Relaxed structures: CsYbI3

In CsYbI3, one I atom in 24 (4-fold site) was replaced by Se, Br or Te. All runs used one cell of 40 atoms, in which the atoms and the lattice relaxed.

CsYbI3 (Pnma), relaxed in HSE06 (doubtful):
{"group": "Pnma", "cell": {"a": 8.847, "b": 12.406, "c": 8.61}, "sites": [["Cs", "4c", 0.0585, 0.25, 0.483], ["I", "4c", 0.0064, 0.75, 0.0653], ["I", "8d", 0.2055, 0.5331, 0.7036], ["Yb", "4a", 0, 0, 0]]}

Br substituting for I (4-fold site) in CsYbI3 (Pnma), 1 in 24, relaxed in HSE06 (doubtful):
40
Lattice="-8.8438 0 -8.6308 8.8502 0 -8.6373 0 -12.2756 0" pbc="T T T"
I 0.015 -3.069 -16.699
I -1.821 -11.819 -14.736
I -1.821 -6.594 -14.736
Cs 0.555 -9.207 -13.081
Yb -4.401 -6.132 -12.952
Yb -4.401 -0.006 -12.952
Yb 4.415 -12.143 -12.932
Yb 4.415 -6.271 -12.932
Cs -0.469 -3.069 -12.81
Br 4.27 -9.207 -12.468
I -4.46 -9.207 -12.321
I 1.84 -5.78 -11.158
I 1.84 -0.357 -11.158
I 6.255 -5.799 -10.418
I -2.577 -5.669 -10.401
I -2.577 -0.469 -10.401
I 6.255 -0.338 -10.418
I -0.095 -9.207 -9.233
Cs 3.939 -3.069 -8.844
Cs 4.882 -9.207 -8.679
Cs -4.934 -3.069 -8.664
Yb -8.838 -12.266 -8.633
Yb -0.003 -12.272 -8.612
Yb -8.838 -6.148 -8.633
Yb -0.003 -6.142 -8.612
Cs -3.924 -9.207 -8.496
I 0.116 -3.069 -8.005
I -6.255 -11.853 -6.851
I 2.598 -11.816 -6.856
I -6.255 -6.561 -6.851
I 2.598 -6.598 -6.856
I -1.846 -11.82 -6.077
I -1.846 -6.593 -6.077
I 4.534 -3.069 -4.981
I -4.403 -3.069 -4.769
Cs 0.572 -9.207 -4.47
Cs -0.555 -3.069 -4.155
I 1.852 -5.683 -2.534
I 1.852 -0.455 -2.534
I -0.038 -9.207 -0.626

Br substituting for I (4-fold site) in CsYbI3 (Pnma), 1 in 24, relaxed in PBEsol:
40
Lattice="-8.6079 0 -8.3622 8.6126 0 -8.3669 0 -11.9587 0" pbc="T T T"
I -0.013 -2.99 -16.203
I -1.761 -11.536 -14.263
I -1.761 -6.402 -14.263
Cs 0.573 -8.969 -12.692
Yb -4.286 -5.972 -12.552
Yb -4.286 -0.007 -12.552
Yb 4.296 -11.83 -12.52
Yb 4.296 -6.108 -12.52
Cs -0.484 -2.99 -12.403
Br 4.186 -8.969 -12.093
I -4.297 -8.969 -11.978
I 1.769 -5.65 -10.825
I 1.769 -0.329 -10.825
I 6.079 -5.659 -10.073
I -2.526 -5.55 -10.063
I -2.526 -0.43 -10.063
I 6.079 -0.32 -10.073
I -0.058 -8.969 -8.917
Cs 3.787 -2.99 -8.592
Yb -8.598 -11.951 -8.365
Cs 4.794 -8.969 -8.373
Yb -8.598 -5.987 -8.365
Cs -4.821 -2.99 -8.406
Yb -0.009 -11.954 -8.341
Yb -0.009 -5.984 -8.341
Cs -3.796 -8.969 -8.227
I 0.053 -2.99 -7.779
I -6.073 -11.572 -6.651
I 2.544 -11.541 -6.666
I -6.073 -6.366 -6.651
I 2.544 -6.397 -6.666
I -1.787 -11.539 -5.87
I -1.787 -6.399 -5.87
I 4.375 -2.99 -4.812
I -4.333 -2.99 -4.583
Cs 0.59 -8.969 -4.348
Cs -0.569 -2.99 -4.002
I 1.794 -5.56 -2.472
I 1.794 -0.419 -2.472
I 0.006 -8.969 -0.576

Br substituting for I (4-fold site) in CsYbI3 (Pnma), 1 in 24, relaxed in r2SCAN:
40
Lattice="-8.7223 0 -8.5649 8.7262 0 -8.5688 0 -12.1708 0" pbc="T T T"
I -0.04 -3.043 -16.638
I -1.819 -11.764 -14.643
I -1.819 -6.492 -14.643
Cs 0.498 -9.128 -12.972
Yb 4.352 -12.038 -12.833
Yb 4.352 -6.218 -12.833
Yb -4.343 -6.08 -12.85
Yb -4.343 -0.005 -12.85
Cs -0.403 -3.043 -12.733
Br 4.245 -9.128 -12.437
I -4.358 -9.128 -12.284
I 1.835 -5.785 -11.045
I 1.835 -0.3 -11.045
I 6.19 -5.804 -10.364
I 6.19 -0.282 -10.364
I -2.526 -5.664 -10.341
I -2.526 -0.421 -10.341
I -0.061 -9.128 -9.095
Cs 3.942 -3.043 -8.76
Cs 4.769 -9.128 -8.622
Cs -4.822 -3.043 -8.592
Yb -0.005 -12.166 -8.544
Yb -0.005 -6.09 -8.544
Cs -3.92 -9.128 -8.449
I 0.072 -3.043 -8.006
I -6.191 -11.804 -6.774
I 2.544 -11.763 -6.78
I -6.191 -6.452 -6.774
I 2.544 -6.493 -6.78
I -1.842 -11.765 -6.052
I -1.842 -6.492 -6.052
I 4.428 -3.043 -4.879
I -4.381 -3.043 -4.675
Cs 0.524 -9.128 -4.412
Cs -0.509 -3.043 -4.135
I 1.844 -5.679 -2.493
I 1.844 -0.406 -2.493
I 0.012 -9.128 -0.542
Yb 0.003 -12.162 -0.002
Yb 0.003 -6.095 -0.002
